Monoclinic Co2AgCu from first principles

The starting structure is that of Ag (P6_3/mmc), with 1/2 of the Ag replaced by Co and 1/4 of the Ag replaced by Cu in one ordered arrangement.

The DFT code relaxed the cell in PBEsol, with the DFT code's soft PAW datasets, plane waves to 420 eV, Gaussian smearing of 0.1 eV. A copy was also relaxed with the machine-learned potential SevenNet-0.

Computing times, on virtual CPUs of a shared Intel Xeon (Granite Rapids) server
Method | k-points | One run
PBEsol | 15×8×15 | 57 s on 16 CPUs
SevenNet-0 | n/a | under 1 s on 1 CPU
One run is the wall time to compute the 4-atom cell from scratch, at fixed geometry with those k-points, plus any analysis of its bands, orbitals and charges, which differs between methods.

The density of states is a broadened average over interpolated bands, and can be 20% or more from the value at the Fermi level itself. The Fermi velocity is from interpolated bands, which at times puts it 10 to 20% too low. The spins were started parallel, and another order may lie lower.

The crystal is monoclinic (Cm). Its primitive cell in extended XYZ format, in Å:
4
Lattice="0 2.582 0 -1.3948 0 4.403 4.1599 -1.291 0.557" pbc="T T T"
Co 2.957 1.291 1.144
Co 0.523 1.291 1.707
Cu 2.215 0 3.119
Ag -0.165 0 3.951

Formation energy (eV/atom): PBEsol gives 0.316, SevenNet-0 gives 0.283
Spin moment per atom (μB): PBEsol gives 0.80
Volume per atom (Å³): PBEsol gives 12.32, SevenNet-0 gives 13.10
Bulk modulus (GPa): SevenNet-0 gives 132
Density of states at E_F (states/eV per atom): PBEsol gives 0.90
Mean Fermi velocity (10⁵ m/s): PBEsol gives 2.9

It has no band gap in PBEsol, and the states at the Fermi level are mainly Co d.

At 0 K, SevenNet-0 finds it unstable, with imaginary vibration in a supercell of 64 atoms (down to 43i cm⁻¹). In PBEsol it is unstable against its elements.